Relaxed structures: CaAu5Si2

A uniaxial stress strained CaAu5Si2 along [010]. Positive strain is tensile. Indices refer to the conventional cell of the ordered crystal (Immm). The atoms and the rest of the lattice relaxed, so that the only stress is the imposed one.

CaAu5Si2 (Immm), relaxed in PBEsol (VASP):
{"group": "Immm", "cell": {"a": 4.186, "b": 7.11, "c": 9.979}, "sites": [["Au", "2d", 0, 0.5, 0], ["Au", "8l", 0, 0.2026, 0.3559], ["Ca", "2a", 0, 0, 0], ["Si", "4j", 0, 0.5, 0.2464]]}

CaAu5Si2 (Immm), relaxed in LDA (our DFT code):
{"group": "Immm", "cell": {"a": 4.138, "b": 7.052, "c": 9.908}, "sites": [["Au", "2d", 0, 0.5, 0], ["Au", "8l", 0, 0.2034, 0.3567], ["Ca", "2a", 0, 0, 0], ["Si", "4j", 0, 0.5, 0.2467]]}

CaAu5Si2 (Immm), relaxed in HSE06 (our DFT code):
{"group": "Immm", "cell": {"a": 4.274, "b": 7.168, "c": 9.971}, "sites": [["Au", "2d", 0, 0.5, 0], ["Au", "8l", 0, 0.2013, 0.3536], ["Ca", "2a", 0, 0, 0], ["Si", "4j", 0, 0.5, 0.2474]]}

CaAu5Si2 (Immm), -1% uniaxial strain along [010], relaxed in r2SCAN (our DFT code):
{"group": "Immm", "cell": {"a": 4.274, "b": 7.065, "c": 10.066}, "sites": [["Au", "2d", 0, 0.5, 0], ["Au", "8l", 0, 0.2042, 0.3562], ["Ca", "2a", 0, 0, 0], ["Si", "4j", 0, 0.5, 0.2448]]}

CaAu5Si2 (Immm), -1% uniaxial strain along [010], relaxed in PBEsol (VASP):
{"group": "Immm", "cell": {"a": 4.199, "b": 7.039, "c": 10.032}, "sites": [["Au", "2d", 0, 0.5, 0], ["Au", "8l", 0, 0.2029, 0.3567], ["Ca", "2a", 0, 0, 0], ["Si", "4j", 0, 0.5, 0.2451]]}

CaAu5Si2 (Immm), -1% uniaxial strain along [010], relaxed in HSE06 (our DFT code):
{"group": "Immm", "cell": {"a": 4.288, "b": 7.099, "c": 10.015}, "sites": [["Au", "2d", 0, 0.5, 0], ["Au", "8l", 0, 0.2016, 0.3543], ["Ca", "2a", 0, 0, 0], ["Si", "4j", 0, 0.5, 0.2461]]}

CaAu5Si2 (Immm), -0.5% uniaxial strain along [010], relaxed in r2SCAN (our DFT code):
{"group": "Immm", "cell": {"a": 4.267, "b": 7.101, "c": 10.042}, "sites": [["Au", "2d", 0, 0.5, 0], ["Au", "8l", 0, 0.2041, 0.3559], ["Ca", "2a", 0, 0, 0], ["Si", "4j", 0, 0.5, 0.2454]]}

CaAu5Si2 (Immm), -0.5% uniaxial strain along [010], relaxed in PBEsol (VASP):
{"group": "Immm", "cell": {"a": 4.193, "b": 7.074, "c": 10.005}, "sites": [["Au", "2d", 0, 0.5, 0], ["Au", "8l", 0, 0.2027, 0.3563], ["Ca", "2a", 0, 0, 0], ["Si", "4j", 0, 0.5, 0.2458]]}

CaAu5Si2 (Immm), -0.5% uniaxial strain along [010], relaxed in HSE06 (our DFT code):
{"group": "Immm", "cell": {"a": 4.281, "b": 7.134, "c": 9.991}, "sites": [["Au", "2d", 0, 0.5, 0], ["Au", "8l", 0, 0.2014, 0.3539], ["Ca", "2a", 0, 0, 0], ["Si", "4j", 0, 0.5, 0.2468]]}

CaAu5Si2 (Immm), +0.5% uniaxial strain along [010], relaxed in r2SCAN (our DFT code):
{"group": "Immm", "cell": {"a": 4.252, "b": 7.172, "c": 9.997}, "sites": [["Au", "2d", 0, 0.5, 0], ["Au", "8l", 0, 0.2041, 0.3553], ["Ca", "2a", 0, 0, 0], ["Si", "4j", 0, 0.5, 0.2465]]}

CaAu5Si2 (Immm), +0.5% uniaxial strain along [010], relaxed in PBEsol (VASP):
{"group": "Immm", "cell": {"a": 4.18, "b": 7.145, "c": 9.954}, "sites": [["Au", "2d", 0, 0.5, 0], ["Au", "8l", 0, 0.2025, 0.3556], ["Ca", "2a", 0, 0, 0], ["Si", "4j", 0, 0.5, 0.247]]}

CaAu5Si2 (Immm), +0.5% uniaxial strain along [010], relaxed in HSE06 (our DFT code):
{"group": "Immm", "cell": {"a": 4.267, "b": 7.206, "c": 9.946}, "sites": [["Au", "2d", 0, 0.5, 0], ["Au", "8l", 0, 0.2011, 0.3532], ["Ca", "2a", 0, 0, 0], ["Si", "4j", 0, 0.5, 0.248]]}

CaAu5Si2 (Immm), +1% uniaxial strain along [010], relaxed in r2SCAN (our DFT code):
{"group": "Immm", "cell": {"a": 4.245, "b": 7.208, "c": 9.977}, "sites": [["Au", "2d", 0, 0.5, 0], ["Au", "8l", 0, 0.2041, 0.355], ["Ca", "2a", 0, 0, 0], ["Si", "4j", 0, 0.5, 0.247]]}

CaAu5Si2 (Immm), +1% uniaxial strain along [010], relaxed in PBEsol (VASP):
{"group": "Immm", "cell": {"a": 4.173, "b": 7.181, "c": 9.931}, "sites": [["Au", "2d", 0, 0.5, 0], ["Au", "8l", 0, 0.2024, 0.3553], ["Ca", "2a", 0, 0, 0], ["Si", "4j", 0, 0.5, 0.2476]]}

CaAu5Si2 (Immm), +1% uniaxial strain along [010], relaxed in LDA (our DFT code):
{"group": "Immm", "cell": {"a": 4.124, "b": 7.122, "c": 9.861}, "sites": [["Au", "2d", 0, 0.5, 0], ["Au", "8l", 0, 0.2033, 0.3561], ["Ca", "2a", 0, 0, 0], ["Si", "4j", 0, 0.5, 0.2478]]}

CaAu5Si2 (Immm), +1% uniaxial strain along [010], relaxed in HSE06 (our DFT code):
{"group": "Immm", "cell": {"a": 4.259, "b": 7.242, "c": 9.926}, "sites": [["Au", "2d", 0, 0.5, 0], ["Au", "8l", 0, 0.2011, 0.3528], ["Ca", "2a", 0, 0, 0], ["Si", "4j", 0, 0.5, 0.2485]]}

CaAu5Si2 (Immm), +1% uniaxial strain along [010], other dimensions held, relaxed in r2SCAN (our DFT code):
{"group": "Immm", "cell": {"a": 4.26, "b": 7.208, "c": 10.019}, "sites": [["Au", "2d", 0, 0.5, 0], ["Au", "8l", 0, 0.2044, 0.3552], ["Ca", "2a", 0, 0, 0], ["Si", "4j", 0, 0.5, 0.2464]]}

CaAu5Si2 (Immm), +1% uniaxial strain along [010], other dimensions held, relaxed in PBEsol (VASP):
{"group": "Immm", "cell": {"a": 4.186, "b": 7.181, "c": 9.979}, "sites": [["Au", "2d", 0, 0.5, 0], ["Au", "8l", 0, 0.2027, 0.3554], ["Ca", "2a", 0, 0, 0], ["Si", "4j", 0, 0.5, 0.2469]]}

CaAu5Si2 (Immm), +1% uniaxial strain along [010], other dimensions held, relaxed in HSE06 (our DFT code):
{"group": "Immm", "cell": {"a": 4.274, "b": 7.242, "c": 9.969}, "sites": [["Au", "2d", 0, 0.5, 0], ["Au", "8l", 0, 0.2013, 0.3529], ["Ca", "2a", 0, 0, 0], ["Si", "4j", 0, 0.5, 0.2479]]}
